Relaxed structures: TaNiGa

In TaNiGa, one Ga atom in 9 was replaced by Ge or Sn. All runs used one cell of 27 atoms, in which the atoms and the lattice relaxed.

TaNiGa (P31m), relaxed in r2SCAN:
{"group": "P31m", "cell": {"a": 6.293, "c": 3.687}, "sites": [["Ga", "3c", 0, 0.7461, 0.4995], ["Ni", "1a", 0, 0, 0.9995], ["Ni", "2b", "1/3", "2/3", 0.5017], ["Ta", "3c", 0, 0.4137, 0.9996]]}

TaNiGa (P31m), relaxed in PBEsol:
{"group": "P31m", "cell": {"a": 6.276, "c": 3.668}, "sites": [["Ga", "3c", 0, 0.2544, 0.5002], ["Ni", "1a", 0, 0, 0.0001], ["Ni", "2b", "1/3", "2/3", 0.4995], ["Ta", "3c", 0, 0.5868, 0.0001]]}

TaNiGa (P31m), relaxed in r2SCAN+SOC:
{"group": "P31m", "cell": {"a": 6.29, "c": 3.689}, "sites": [["Ga", "3c", 0, 0.7462, 0.4997], ["Ni", "1a", 0, 0, 0.9998], ["Ni", "2b", "1/3", "2/3", 0.5011], ["Ta", "3c", 0, 0.414, 0.9997]]}

Ge substituting for Ga in TaNiGa (P31m), 1 in 9, relaxed in r2SCAN:
27
Lattice="6.3063 0 3.6759 -3.1532 5.4577 3.676 -3.1532 -5.4577 3.676" pbc="T T T"
Ta -1.294 -2.25 3.673
Ni 0.006 0 3.678
Ta 2.579 0 3.705
Ta -1.294 2.25 3.673
Ga -2.346 -4.082 5.502
Ni 0.003 -3.647 5.526
Ni -3.139 -1.834 5.522
Ni 3.152 -1.821 5.524
Ga 0.795 -1.39 5.526
Ga -1.602 0 5.505
Ga 4.704 0 5.519
Ga 0.795 1.39 5.526
Ni -3.139 1.834 5.522
Ni 3.152 1.821 5.524
Ni 0.003 3.647 5.526
Ga -2.346 4.082 5.502
Ta 1.864 -3.208 7.349
Ta -1.298 -2.261 7.349
Ta -3.722 0 7.31
Ta -1.298 2.261 7.349
Ta 1.864 3.208 7.349
Ni -0.027 0 7.375
Ta 2.596 0 7.355
Ga 0.826 -1.396 9.18
Ge -1.644 0 9.185
Ga 0.826 1.396 9.18
Ni -0.019 0 10.994

Ge substituting for Ga in TaNiGa (P31m), 1 in 9, relaxed in PBEsol:
27
Lattice="6.2923 0 3.6543 -3.1463 5.4453 3.6546 -3.1463 -5.4453 3.6546" pbc="T T T"
Ta -1.289 -2.241 3.653
Ni 0.007 0 3.659
Ta 2.572 0 3.684
Ta -1.289 2.241 3.653
Ga -2.339 -4.069 5.472
Ni 0.002 -3.64 5.488
Ni -3.133 -1.829 5.484
Ni 3.144 -1.815 5.488
Ga 0.795 -1.391 5.495
Ga -1.603 0 5.474
Ga 4.69 0 5.489
Ga 0.795 1.391 5.495
Ni -3.133 1.829 5.484
Ni 3.144 1.815 5.488
Ni 0.002 3.64 5.488
Ga -2.339 4.069 5.472
Ta 1.861 -3.205 7.308
Ta -1.293 -2.252 7.307
Ta -3.715 0 7.271
Ni -0.026 0 7.333
Ta 2.587 0 7.313
Ta -1.293 2.252 7.307
Ta 1.861 3.205 7.308
Ga 0.824 -1.397 9.128
Ge -1.642 0 9.133
Ga 0.824 1.397 9.128
Ni -0.017 0 10.932

Ge substituting for Ga in TaNiGa (P31m), 1 in 9, relaxed in r2SCAN+SOC:
27
Lattice="6.3024 0 3.6789 -3.1512 5.4545 3.679 -3.1512 -5.4545 3.679" pbc="T T T"
Ta -1.294 -2.251 3.676
Ni 0.007 0 3.681
Ta 2.581 0 3.708
Ta -1.294 2.251 3.676
Ga -2.344 -4.081 5.506
Ni 0.003 -3.645 5.533
Ni -3.137 -1.833 5.528
Ni 3.15 -1.82 5.531
Ga 0.794 -1.388 5.53
Ga -1.6 0 5.509
Ga 4.702 0 5.524
Ga 0.794 1.388 5.53
Ni -3.137 1.833 5.528
Ni 3.15 1.82 5.531
Ni 0.003 3.645 5.533
Ga -2.344 4.081 5.506
Ta -3.717 0 7.315
Ta 1.861 -3.204 7.355
Ta -1.298 -2.263 7.354
Ni -0.027 0 7.381
Ta 2.597 0 7.361
Ta -1.298 2.263 7.354
Ta 1.861 3.204 7.355
Ga 0.825 -1.395 9.188
Ge -1.643 0 9.191
Ga 0.825 1.395 9.188
Ni -0.02 0 11.002

Ge substituting for Ga in TaNiGa (P31m), 1 in 9, relaxed in HSE06:
27
Lattice="6.2961 0 3.689 -3.1473 5.4537 3.6877 -3.1473 -5.4537 3.6877" pbc="T T T"
Ta -1.298 -2.256 3.67
Ni 0.006 0 3.676
Ta 2.579 0 3.703
Ta -1.298 2.256 3.67
Ga -2.337 -4.086 5.505
Ga 0.795 -1.383 5.534
Ga -1.601 0 5.508
Ga 4.693 0 5.527
Ga 0.795 1.383 5.534
Ga -2.337 4.086 5.505
Ni 0.01 -3.643 5.594
Ni -3.127 -1.842 5.585
Ni 3.15 -1.826 5.589
Ni -3.127 1.842 5.585
Ni 3.15 1.826 5.589
Ni 0.01 3.643 5.594
Ta -3.709 0 7.329
Ta 1.857 -3.203 7.357
Ta -1.306 -2.266 7.361
Ni -0.036 0 7.386
Ta 2.594 0 7.372
Ta -1.306 2.266 7.361
Ta 1.857 3.203 7.357
Ga 0.83 -1.388 9.194
Ge -1.635 0 9.204
Ga 0.83 1.388 9.194
Ni -0.02 0 11.013

Ge substituting for Ga in TaNiGa (P31m), 1 in 9, relaxed in HISS:
27
Lattice="6.2607 0 3.6812 -3.1301 5.42 3.6808 -3.1301 -5.42 3.6808" pbc="T T T"
Ta -1.293 -2.247 3.674
Ni 0.005 0 3.678
Ta 2.573 0 3.702
Ta -1.293 2.247 3.674
Ga -2.33 -4.063 5.504
Ni -3.112 -1.826 5.543
Ni 3.131 -1.811 5.547
Ga 0.786 -1.372 5.53
Ga -1.585 0 5.507
Ga 4.674 0 5.522
Ga 0.786 1.372 5.53
Ni -3.112 1.826 5.543
Ni 3.131 1.811 5.547
Ga -2.33 4.063 5.504
Ni 0.008 -3.623 5.551
Ni 0.008 3.623 5.551
Ta -3.681 0 7.321
Ta 1.843 -3.175 7.354
Ta -1.3 -2.258 7.356
Ni -0.032 0 7.381
Ta 2.59 0 7.364
Ta -1.3 2.258 7.356
Ta 1.843 3.175 7.354
Ga 0.82 -1.377 9.187
Ge -1.621 0 9.193
Ga 0.82 1.377 9.187
Ni -0.02 0 11.002

Sn substituting for Ga in TaNiGa (P31m), 1 in 9, relaxed in r2SCAN:
27
Lattice="6.3596 0 3.6957 -3.1792 5.4813 3.6946 -3.1792 -5.4813 3.6946" pbc="T T T"
Ta -1.325 -2.246 3.696
Ni -0.043 0 3.7
Ta 2.528 0 3.748
Ta -1.325 2.246 3.696
Ga -2.388 -4.095 5.546
Ni -0.059 -3.602 5.521
Ni 3.18 -1.84 5.537
Ga 0.817 -1.394 5.538
Ga 4.729 0 5.507
Ga 0.817 1.394 5.538
Ni 3.18 1.84 5.537
Ni -0.059 3.602 5.521
Ga -2.388 4.095 5.546
Ni -3.161 -1.834 5.558
Ga -1.614 0 5.579
Ni -3.161 1.834 5.558
Ta -3.788 0 7.338
Ta 1.903 -3.169 7.413
Ta -1.276 -2.304 7.367
Ni -6.32 0 7.401
Ni 0.074 0 7.379
Ta 2.651 0 7.388
Ta -1.276 2.304 7.367
Ta 1.903 3.169 7.413
Ga 0.853 -1.405 9.243
Sn -1.643 0 9.24
Ga 0.853 1.405 9.243

Sn substituting for Ga in TaNiGa (P31m), 1 in 9, relaxed in PBEsol:
27
Lattice="6.3466 0 3.6734 -3.1725 5.4659 3.6719 -3.1725 -5.4659 3.6719" pbc="T T T"
Ta -1.324 -2.235 3.673
Ni -0.043 0 3.679
Ta 2.523 0 3.722
Ta -1.324 2.235 3.673
Ga -2.383 -4.079 5.514
Ni -0.06 -3.594 5.486
Ni -3.155 -1.827 5.524
Ni 3.174 -1.832 5.501
Ga 0.817 -1.395 5.503
Ga -1.613 0 5.548
Ga 4.717 0 5.473
Ga 0.817 1.395 5.503
Ni -3.155 1.827 5.524
Ni 3.174 1.832 5.501
Ni -0.06 3.594 5.486
Ga -2.383 4.079 5.514
Ta -1.272 -2.292 7.324
Ta -3.782 0 7.297
Ni 0.076 0 7.333
Ta 2.646 0 7.344
Ta -1.272 2.292 7.324
Ta 1.901 -3.165 7.367
Ni -6.306 0 7.356
Ta 1.901 3.165 7.367
Ga 0.853 -1.405 9.186
Sn -1.641 0 9.183
Ga 0.853 1.405 9.186

Sn substituting for Ga in TaNiGa (P31m), 1 in 9, relaxed in r2SCAN+SOC:
27
Lattice="6.3562 0 3.6978 -3.1776 5.4776 3.6969 -3.1776 -5.4776 3.6969" pbc="T T T"
Ta -1.325 -2.248 3.698
Ni -0.041 0 3.703
Ta -1.325 2.248 3.698
Ta 2.532 0 3.75
Ga -2.387 -4.092 5.549
Ni -0.059 -3.601 5.527
Ni 3.178 -1.836 5.541
Ga 0.816 -1.394 5.541
Ga 4.728 0 5.512
Ga 0.816 1.394 5.541
Ni 3.178 1.836 5.541
Ni -0.059 3.601 5.527
Ga -2.387 4.092 5.549
Ni -3.16 -1.831 5.561
Ga -1.612 0 5.582
Ni -3.16 1.831 5.561
Ta -3.783 0 7.342
Ta 1.898 -3.167 7.417
Ta -1.279 -2.303 7.372
Ni -6.316 0 7.405
Ni 0.074 0 7.383
Ta 2.653 0 7.393
Ta -1.279 2.303 7.372
Ta 1.898 3.167 7.417
Ga 0.852 -1.405 9.248
Sn -1.641 0 9.244
Ga 0.852 1.405 9.248

Sn substituting for Ga in TaNiGa (P31m), 1 in 9, relaxed in HSE06:
27
Lattice="6.347 0 3.7079 -3.1718 5.4766 3.7049 -3.1718 -5.4766 3.7049" pbc="T T T"
Ta -1.331 -2.249 3.708
Ni -0.046 0 3.714
Ta -1.331 2.249 3.708
Ta 2.523 0 3.757
Ni -0.048 -3.595 5.524
Ni 3.181 -1.849 5.54
Ga 4.715 0 5.526
Ni 3.181 1.849 5.54
Ni -0.048 3.595 5.524
Ga -2.377 -4.099 5.563
Ni -3.146 -1.842 5.571
Ga 0.818 -1.384 5.561
Ga -1.615 0 5.599
Ga 0.818 1.384 5.561
Ni -3.146 1.842 5.571
Ga -2.377 4.099 5.563
Ta 1.895 -3.156 7.435
Ta -1.28 -2.311 7.395
Ni -6.312 0 7.422
Ta -3.778 0 7.367
Ni 0.067 0 7.409
Ta 2.646 0 7.411
Ta -1.28 2.311 7.395
Ta 1.895 3.156 7.435
Ga 0.861 -1.394 9.274
Sn -1.639 0 9.272
Ga 0.861 1.394 9.274

Sn substituting for Ga in TaNiGa (P31m), 1 in 9, relaxed in HISS:
27
Lattice="6.3103 0 3.7021 -3.1537 5.4431 3.6995 -3.1537 -5.4431 3.6995" pbc="T T T"
Ta -1.327 -2.244 3.702
Ni -0.046 0 3.706
Ta -1.327 2.244 3.702
Ta 2.515 0 3.752
Ni -0.045 -3.574 5.518
Ni 3.162 -1.838 5.533
Ga 4.693 0 5.517
Ni 3.162 1.838 5.533
Ni -0.045 3.574 5.518
Ga -2.364 -4.078 5.553
Ni -3.128 -1.83 5.561
Ga 0.81 -1.369 5.554
Ga -1.599 0 5.59
Ga 0.81 1.369 5.554
Ni -3.128 1.83 5.561
Ga -2.364 4.078 5.553
Ta 1.876 -3.13 7.424
Ta -1.282 -2.304 7.384
Ni -6.275 0 7.41
Ta -3.747 0 7.354
Ni 0.066 0 7.4
Ta 2.641 0 7.4
Ta -1.282 2.304 7.384
Ta 1.876 3.13 7.424
Ga 0.854 -1.382 9.26
Sn -1.624 0 9.259
Ga 0.854 1.382 9.26
